Relaxed structures: ZrTiO4

A uniaxial stress strained ZrTiO4 along [110]. Positive strain is tensile. The atoms and the rest of the lattice relaxed, so that the only stress is the imposed one.

ZrTiO4 (I-4m2), -2.4% uniaxial strain along [110], relaxed in PBEsol (Quantum ESPRESSO):
{"group": "F222", "cell": {"a": 5.355, "b": 5.551, "c": 10.222}, "sites": [["O", "8g", 0, 0, 0.2129], ["O", "8h", 0.25, 0.25, 0.5576], ["Ti", "4d", 0.25, 0.25, 0.75], ["Zr", "4a", 0, 0, 0]]}

ZrTiO4 (I-4m2), -1.2% uniaxial strain along [110], relaxed in PBEsol (Quantum ESPRESSO):
{"group": "F222", "cell": {"a": 5.421, "b": 5.519, "c": 10.178}, "sites": [["O", "8g", 0, 0, 0.2134], ["O", "8h", 0.25, 0.25, 0.557], ["Ti", "4d", 0.25, 0.25, 0.75], ["Zr", "4a", 0, 0, 0]]}

ZrTiO4 (I-4m2), +1.2% uniaxial strain along [110], relaxed in PBEsol (Quantum ESPRESSO):
{"group": "F222", "cell": {"a": 5.455, "b": 5.553, "c": 10.094}, "sites": [["O", "8g", 0, 0, 0.2144], ["O", "8h", 0.25, 0.25, 0.056], ["Ti", "4c", 0.25, 0.25, 0.25], ["Zr", "4a", 0, 0, 0]]}

ZrTiO4 (I-4m2), +2.4% uniaxial strain along [110], relaxed in PBEsol (Quantum ESPRESSO):
{"group": "F222", "cell": {"a": 5.423, "b": 5.618, "c": 10.054}, "sites": [["O", "8g", 0, 0, 0.2148], ["O", "8h", 0.25, 0.25, 0.0554], ["Ti", "4c", 0.25, 0.25, 0.25], ["Zr", "4a", 0, 0, 0]]}

ZrTiO4 (I-4m2), +2.4% uniaxial strain along [110], other dimensions held, relaxed in PBEsol (Quantum ESPRESSO):
{"group": "F222", "cell": {"a": 5.487, "b": 5.618, "c": 10.135}, "sites": [["O", "8g", 0, 0, 0.2137], ["O", "8h", 0.25, 0.25, 0.0561], ["Ti", "4c", 0.25, 0.25, 0.25], ["Zr", "4a", 0, 0, 0]]}
